Computed properties of BaSiO3 (Pm-3m)

BaSiO3 was derived from SrGeO3 (Pm-3m) by replacing Sr by Ba, then replacing Ge by Si.

Structure relaxed by r2SCAN in our DFT code. Relaxed separately: the hybrid HSE06 (our DFT code) and PBEsol (GPAW).

Computing times, on virtual CPUs of a shared AMD EPYC server
Method | k-points | One run
r2SCAN (our DFT code) | 10×10×10 | 4.7 s on 1 CPU
r2SCAN (VASP) | 10×10×10 | not given
PBEsol (GPAW) | 10×10×10 | not given
r2SCAN (our DFT code, second run) | 10×10×10 | 6.9 s on 1 CPU
HSE06 (our DFT code) | 10×10×10 | 97 s on 4 CPUs
RPA@r2SCAN (VASP) | n/a | not given
One run is the wall time to compute the 5-atom cell from scratch, at fixed geometry with those k-points, plus any analysis of its bands, orbitals and charges, which differs between methods. The RPA's time for a cell covers about twenty starts of its program, on the primitive cell and several k-meshes, which count as one run.

A machine-learned potential finds that this structure, once disturbed, distorts and gains at least 458 meV per atom.

Property | r2SCAN | HSE06 | PBEsol
Band gap (eV) | 2.26 | 3.32 | 1.45
Formation energy (eV/atom) | −2.722 | −2.562 | −2.607
Volume per atom (Å³) | 10.89 | 10.76 | 10.92
Bulk modulus (GPa) | 205 | 210 | 199
Harmonic-mean electron mass (m_e) | 0.254 | 0.266 | n/a
Shear modulus (GPa) | 138 | 141 | 138

In r2SCAN the gap is nearly direct; the valence edge is mainly O p; the conduction edge is mainly Si s and O s. The force field rigid-ion Morse disagrees on the shear modulus, giving 77 GPa.

A sample of this composition has been made, with a cell that fits P212121 (Moulton et al., 2022).

At 0 K, PBEsol finds no imaginary vibration at the zone centre, though N12 in the program VASP finds it unstable, with imaginary vibration at the zone centre (down to 51i cm⁻¹). The RPA's numerical error is about 5 meV per atom in a crystal with a clear gap and 15 in one without, or at times three times that, so it doesn't resolve smaller differences. In RPA@r2SCAN (VASP), at the r2SCAN geometry, this crystal's formation energy from the elements is −2.800 eV/atom.

The crystal is cubic (Pm-3m). Its primitive cell in POSCAR format:
BaSiO3
1.0
3.7905 0 0
0 3.7905 0
0 0 3.7905
O Si Ba
3 1 1
Direct
0 0.5 0.5
0.5 0 0.5
0.5 0.5 0
0.5 0.5 0.5
0 0 0

Si has 6 O at 1.90 Å.